Crystal record: SbVNbO6 (P-1)

The starting structure is that of SbTiNbO6 (P-1), with Ti replaced by V.

VASP relaxed the atoms and the lattice in PBE+U, with PBE PAW potentials (O, V_pv, Nb_pv, Sb), a 520 eV cutoff, Gaussian smearing of 0.05 eV, U = 3.25 eV on V d and 5×4×3 k-points along the computed cell's own vectors. r2SCAN was run once at that geometry, with no U, from the same starting spins. The spins are collinear and spin–orbit coupling is left out, so no moment has an orbital part. An atom's moment is the part within a sphere round it, so the atoms' moments needn't add up to the cell's. In a test, such moments on V to Ni lay typically 0.2 to 0.4 μB from measured ordered moments. In a test, a search of spin orders like the one below ended with antiparallel spins for three in four known antiferromagnets, and with parallel ones for seven in eight ferromagnets.

Computing times, on virtual CPUs of a shared server
Method | k-points | Work | Runs | Total CPU time
PBE+U (VASP) | 5×4×3 | 1 cell of 18 atoms, relaxed | 3 | 76 min
r2SCAN (VASP) | 5×4×3 | 1 cell of 18 atoms, fixed geometry | 1 | 48 min
A total includes any relaxation, mostly from another method's geometry, and further runs for band edges, spin states, other properties or references, whose cells and meshes can differ.

The PBE+U formation energy is against the pure elements, each relaxed by the same method but with no U on V. It includes the fitted corrections of Wang et al. (2021) that the Materials Project uses: −0.687 eV for each O and −1.700 eV for each V. In a test on known compounds, such values lay typically 0.05 eV per atom from measured enthalpies, and over 0.18 in one case of ten. It doesn't show whether the crystal is stable against other compounds.

The crystal is triclinic, P-1 (No. 2), with a = 4.927 Å, b = 5.568 Å, c = 8.687 Å, α = 91.0°, β = 105.5°, γ = 90.9°. These and the sites are of the conventional cell, and the computed one has 18 atoms.

Element | Site | Position | Spin moment in PBE+U (μB) | Spin moment in r2SCAN (μB)
O | 2i | 0.6494, 0.5813, 0.1371 | −0.01 | −0.01
O | 2i | 0.4850, 0.0807, 0.1368 | 0.00 | 0.00
O | 2i | 0.3422, 0.1502, 0.5618 | −0.01 | −0.01
O | 2i | 0.2196, 0.6409, 0.5635 | −0.01 | −0.01
O | 2i | 0.0942, 0.9087, 0.2815 | −0.09 | −0.11
O | 2i | 0.1718, 0.4241, 0.2721 | −0.01 | −0.01
V | 2i | 0.0692, 0.3341, 0.6578 | 1.04 | 1.02
Nb | 2i | 0.4250, 0.1855, 0.3534 | 0.03 | 0.06
Sb | 2i | 0.3028, 0.7446, 0.0039 | 0.01 | 0.01

Property | Method and value
Net spin moment of the 18-atom cell | PBE+U gives 2.00 μB, r2SCAN gives 1.99 μB
Formation energy | PBE+U gives −2.502 eV/atom
Volume | PBE+U gives 12.75 Å³ per atom

In PBE+U the state given has parallel spins, and a gap at the computed k-points. Its spins started with sizes of 3 μB on V and 0.6 μB on Nb. The crystal was first relaxed from a start with parallel spins, and one other pattern of signs was then tried at that geometry. The first state is the one given. The other had antiparallel spins that cancel, and lay 2 meV per atom of V above it. So small a difference leaves the true order open. The relaxation kept the symmetry of the atoms and their starting spins. Any distortions of under 0.02 Å were then averaged out.